Relaxed structures: TaNbN2

In TaNbN2, every N atom was replaced by C, P or As. Each began in the structure of TaNbN2, and the atoms and the lattice relaxed within its symmetry.

TaNbC2 (C2/m), relaxed in r2SCAN (VASP):
{"group": "C2/m", "cell": {"a": 10.931, "b": 3.696, "c": 6.419, "beta": 125.91}, "sites": [["C", "4i", 0.1238, 0, 0.7878], ["C", "4i", 0.1263, 0.5, 0.2953], ["Nb", "4i", 0.1255, 0.5, 0.9596], ["Ta", "4i", 0.1246, 0, 0.4577]]}

TaNbC2 (C2/m), relaxed in PBEsol (VASP):
{"group": "C2/m", "cell": {"a": 10.862, "b": 3.676, "c": 6.394, "beta": 126.03}, "sites": [["C", "4i", 0.1242, 0, 0.7886], ["C", "4i", 0.1259, 0.5, 0.2943], ["Nb", "4i", 0.1254, 0.5, 0.9597], ["Ta", "4i", 0.1246, 0, 0.4578]]}

TaNbAs2 (Cm), relaxed in r2SCAN (VASP):
{"group": "Cm", "cell": {"a": 13.857, "b": 3.454, "c": 5.99, "beta": 98.24}, "sites": [["As", "2a", 0.158, 0.5, 0.9245], ["As", "2a", 0.1581, 0, 0.4241], ["As", "2a", 0.4089, 0.5, 0.3409], ["As", "2a", 0.4098, 0, 0.842], ["Nb", "2a", 0.0315, 0.5, 0.2162], ["Nb", "2a", 0.2864, 0.5, 0.6335], ["Ta", "2a", 0.0316, 0, 0.7144], ["Ta", "2a", 0.2858, 0, 0.1344]]}

TaNbAs2 (Cm), relaxed in PBEsol (VASP):
{"group": "Cm", "cell": {"a": 13.956, "b": 3.399, "c": 5.893, "beta": 98.07}, "sites": [["As", "2a", 0.1579, 0, 0.4247], ["As", "2a", 0.1579, 0.5, 0.9239], ["As", "2a", 0.4094, 0.5, 0.341], ["As", "2a", 0.4097, 0, 0.8421], ["Nb", "2a", 0.0317, 0.5, 0.216], ["Nb", "2a", 0.2861, 0.5, 0.6328], ["Ta", "2a", 0.0315, 0, 0.7149], ["Ta", "2a", 0.2855, 0, 0.1347]]}

TaNbC2 (Cm), held on the lattice of TaNbN2, relaxed in r2SCAN (VASP):
{"group": "Cm", "cell": {"a": 13.272, "b": 3.163, "c": 5.462, "beta": 114.28}, "sites": [["C", "2a", 0.0633, 0, 0.7334], ["C", "2a", 0.0707, 0.5, 0.2364], ["C", "2a", 0.3121, 0, 0.6504], ["C", "2a", 0.3217, 0.5, 0.147], ["Nb", "2a", 0.2374, 0, 0.9095], ["Nb", "2a", 0.4867, 0, 0.8232], ["Ta", "2a", 0.2436, 0.5, 0.4038], ["Ta", "2a", 0.4945, 0.5, 0.3265]]}

TaNbC2 (Cm), held on the lattice of TaNbN2, relaxed in PBEsol (VASP):
{"group": "Cm", "cell": {"a": 13.192, "b": 3.146, "c": 5.429, "beta": 114.3}, "sites": [["C", "2a", 0.0629, 0, 0.3905], ["C", "2a", 0.0718, 0.5, 0.906], ["C", "2a", 0.3121, 0, 0.973], ["C", "2a", 0.3223, 0.5, 0.5006], ["Nb", "2a", 0.2364, 0, 0.5645], ["Nb", "2a", 0.4857, 0, 0.1476], ["Ta", "2a", 0.2441, 0.5, 0.0855], ["Ta", "2a", 0.4947, 0.5, 0.6623]]}
